Relaxed structures: Ta2Si

One point defect at a time was put into Ta2Si: Si vacancy; Ta vacancy. The perfect cell has 24 atoms. Its lattice was held, and the atoms relaxed.

A neutral Si vacancy in Ta2Si (Fm-3m), 24-atom cell, relaxed in PBE (GPAW):
{"group": "F-43m", "cell": {"a": 12.098}, "sites": [["Si", "4b", 0, 0, 0.5], ["Si", "24g", 0.0072, 0.25, 0.75], ["Ta", "16e", 0.1024, 0.1024, 0.8976], ["Ta", "16e", 0.1232, 0.1232, 0.3768], ["Ta", "16e", 0.1245, 0.1245, 0.6245], ["Ta", "16e", 0.13, 0.13, 0.13]]}

A neutral Ta vacancy in Ta2Si (Fm-3m), 24-atom cell, relaxed in PBE (GPAW):
{"group": "F-43m", "cell": {"a": 12.098}, "sites": [["Si", "16e", 0.123, 0.123, 0.877], ["Si", "16e", 0.125, 0.125, 0.375], ["Ta", "4b", 0, 0, 0.5], ["Ta", "4c", 0.25, 0.25, 0.25], ["Ta", "4d", 0.25, 0.25, 0.75], ["Ta", "24f", 0, 0, 0.2504], ["Ta", "24g", 0.0019, 0.25, 0.75]]}
